Relaxed structures: Fe7Co

Films of Fe7Co with (110) faces were cut to different thicknesses. Each has the bulk's composition, and bare surfaces. Indices refer to the conventional cell of the ordered crystal (Fmmm). On the cubic axes of the simpler crystal in which Fe and Co aren't told apart, (110) is of the type {111}. The in-plane lattice was held at the bulk's, and all atoms relaxed.

The (110) surface of Fe7Co (Fmmm), 4.0 Å film, spin-polarized, relaxed in PBEsol:
16
Lattice="4.2537 0 0 0 9.6039 0 0 0 14.9818" pbc="T T F"
Fe 2.983 0 5.973
Fe 0.786 1.245 6.11
Fe 0.786 8.359 6.11
Fe 2.795 2.433 6.438
Fe 2.795 7.171 6.438
Fe 0.561 3.589 6.767
Fe 0.561 6.015 6.767
Co 2.639 4.802 6.977
Co 1.805 0 8.005
Fe 3.883 1.213 8.215
Fe 3.883 8.391 8.215
Fe 1.649 2.369 8.544
Fe 1.649 7.235 8.544
Fe 3.658 3.557 8.872
Fe 3.658 6.047 8.872
Fe 1.461 4.802 9.008

The (110) surface of Fe7Co (Fmmm), 4.0 Å film, spin-polarized, relaxed in r2SCAN:
16
Lattice="4.6865 0 0 0 9.729 0 0 0 14.9818" pbc="T T F"
Fe 3.397 0 5.917
Fe 0.913 1.241 6.116
Fe 0.913 8.488 6.116
Fe 3.04 2.494 6.443
Fe 3.04 7.235 6.443
Fe 0.564 3.591 6.885
Fe 0.564 6.138 6.885
Co 2.747 4.864 7.155
Co 2.15 0 7.827
Fe 4.332 1.274 8.097
Fe 4.332 8.455 8.097
Fe 1.857 2.371 8.538
Fe 1.857 7.358 8.538
Fe 3.983 3.623 8.866
Fe 3.983 6.106 8.866
Fe 1.499 4.864 9.065

The (110) surface of Fe7Co (Fmmm), 5.9 Å film, spin-polarized, relaxed in PBEsol (doubtful):
24
Lattice="4.2537 0 0 0 9.6039 0 0 0 16.9636" pbc="T T F"
Fe 2.96 0 6.503
Fe 0.815 1.214 6.524
Fe 2.939 2.376 6.526
Fe 0.832 3.594 6.488
Co 2.951 4.802 6.469
Fe 0.832 6.01 6.488
Fe 2.939 7.227 6.526
Fe 0.815 8.39 6.524
Co 1.545 0 8.482
Fe 3.672 1.205 8.482
Fe 1.545 2.383 8.482
Fe 3.672 3.61 8.482
Fe 1.545 4.802 8.482
Fe 3.672 5.994 8.482
Fe 1.545 7.221 8.482
Fe 3.672 8.398 8.482
Fe 2.275 1.214 10.44
Fe 0.15 2.376 10.437
Fe 0.15 7.227 10.437
Fe 2.275 8.39 10.44
Fe 0.13 0 10.461
Fe 2.258 3.594 10.476
Co 0.138 4.802 10.494
Fe 2.258 6.01 10.476

The (110) surface of Fe7Co (Fmmm), 5.9 Å film, spin-polarized, relaxed in r2SCAN (doubtful):
24
Lattice="4.6865 0 0 0 9.729 0 0 0 16.9636" pbc="T T F"
Fe 0.614 1.231 6.428
Fe 2.999 2.488 6.402
Fe 0.645 3.658 6.365
Fe 0.645 6.07 6.365
Fe 2.999 7.241 6.402
Fe 0.614 8.498 6.428
Fe 2.961 0 6.463
Co 3.015 4.864 6.536
Co 1.702 0 8.482
Fe 4.045 1.208 8.482
Fe 1.702 2.394 8.482
Fe 4.045 3.628 8.482
Fe 1.702 4.864 8.482
Fe 4.045 6.101 8.482
Fe 1.702 7.335 8.482
Fe 4.045 8.521 8.482
Co 0.389 4.864 10.428
Fe 0.443 0 10.5
Fe 2.79 1.231 10.536
Fe 2.79 8.498 10.536
Fe 0.405 2.488 10.561
Fe 2.759 3.658 10.598
Fe 2.759 6.07 10.598
Fe 0.405 7.241 10.561

The (110) surface of Fe7Co (Fmmm), 7.9 Å film, spin-polarized, relaxed in PBEsol (doubtful):
32
Lattice="4.2537 0 0 0 9.6039 0 0 0 18.9454" pbc="T T F"
Fe 2.922 0 6.475
Fe 2.933 2.406 6.489
Fe 0.811 3.602 6.537
Co 2.93 4.802 6.511
Fe 0.811 6.002 6.537
Fe 2.933 7.198 6.489
Fe 0.81 1.203 6.559
Fe 0.81 8.401 6.559
Co 1.554 0 8.521
Fe 3.686 1.199 8.489
Fe 1.549 2.4 8.514
Fe 3.681 3.603 8.478
Fe 1.559 4.802 8.487
Fe 3.681 6.001 8.478
Fe 1.549 7.204 8.514
Fe 3.686 8.405 8.489
Fe 0.186 2.402 10.432
Co 0.181 4.802 10.424
Fe 0.186 7.202 10.432
Fe 0.176 0 10.458
Fe 2.308 1.199 10.468
Fe 2.303 3.603 10.456
Fe 2.303 6.001 10.456
Fe 2.308 8.405 10.468
Co 3.059 0 12.435
Fe 0.924 1.2 12.409
Fe 0.925 3.599 12.386
Fe 0.925 6.005 12.386
Fe 0.924 8.404 12.409
Fe 3.056 2.396 12.457
Fe 3.067 4.802 12.47
Fe 3.056 7.208 12.457

The (110) surface of Fe7Co (Fmmm), 9.9 Å film, spin-polarized, relaxed in PBEsol (doubtful):
40
Lattice="4.2537 0 0 0 9.6039 0 0 0 20.9273" pbc="T T F"
Fe 2.924 0 6.437
Fe 0.814 1.21 6.526
Fe 2.929 2.409 6.479
Fe 0.813 3.603 6.518
Co 2.933 4.802 6.515
Fe 0.813 6.001 6.518
Fe 2.929 7.195 6.479
Fe 0.814 8.394 6.526
Co 1.565 0 8.494
Fe 3.686 1.202 8.493
Fe 1.555 2.409 8.48
Fe 3.68 3.61 8.504
Fe 1.549 4.802 8.456
Fe 3.68 5.994 8.504
Fe 1.555 7.195 8.48
Fe 3.686 8.402 8.493
Fe 0.19 0 10.464
Fe 2.317 1.207 10.464
Fe 0.19 2.398 10.464
Fe 2.317 3.599 10.464
Co 0.19 4.802 10.464
Fe 2.317 6.005 10.464
Fe 0.19 7.205 10.464
Fe 2.317 8.397 10.464
Co 3.07 0 12.433
Fe 0.949 1.202 12.434
Fe 3.079 2.409 12.447
Fe 0.954 3.61 12.423
Fe 0.954 5.994 12.423
Fe 3.079 7.195 12.447
Fe 0.949 8.402 12.434
Fe 3.085 4.802 12.471
Fe 3.82 1.21 14.401
Fe 1.705 2.409 14.448
Fe 3.822 3.603 14.409
Co 1.702 4.802 14.413
Fe 3.822 6.001 14.409
Fe 1.705 7.195 14.448
Fe 3.82 8.394 14.401
Fe 1.711 0 14.49

The (110) surface of Fe7Co (Fmmm), 9.9 Å film, spin-polarized, relaxed in r2SCAN (doubtful):
40
Lattice="4.6865 0 0 0 9.729 0 0 0 20.9273" pbc="T T F"
Fe 0.372 1.224 6.334
Fe 2.781 2.48 6.253
Fe 0.42 3.657 6.271
Fe 0.42 6.072 6.271
Fe 2.781 7.249 6.253
Fe 0.372 8.505 6.334
Fe 2.682 0 6.403
Co 2.759 4.864 6.478
Fe 1.496 2.397 8.345
Fe 1.496 7.332 8.345
Co 1.438 0 8.42
Fe 3.808 1.214 8.397
Fe 3.832 3.633 8.376
Fe 1.455 4.864 8.426
Fe 3.832 6.096 8.376
Fe 3.808 8.515 8.397
Fe 0.21 0 10.464
Fe 2.553 1.219 10.464
Fe 0.21 2.468 10.464
Fe 2.553 3.64 10.464
Co 0.21 4.864 10.464
Fe 2.553 6.089 10.464
Fe 0.21 7.261 10.464
Fe 2.553 8.51 10.464
Co 3.668 0 12.507
Fe 1.298 1.214 12.531
Fe 3.651 4.864 12.501
Fe 1.298 8.515 12.531
Fe 3.61 2.397 12.583
Fe 1.274 3.633 12.552
Fe 1.274 6.096 12.552
Fe 3.61 7.332 12.583
Co 2.347 4.864 14.449
Fe 2.424 0 14.525
Fe 0.047 1.224 14.593
Fe 0.047 8.505 14.593
Fe 2.325 2.48 14.674
Fe 0 3.657 14.656
Fe 0 6.072 14.656
Fe 2.325 7.249 14.674
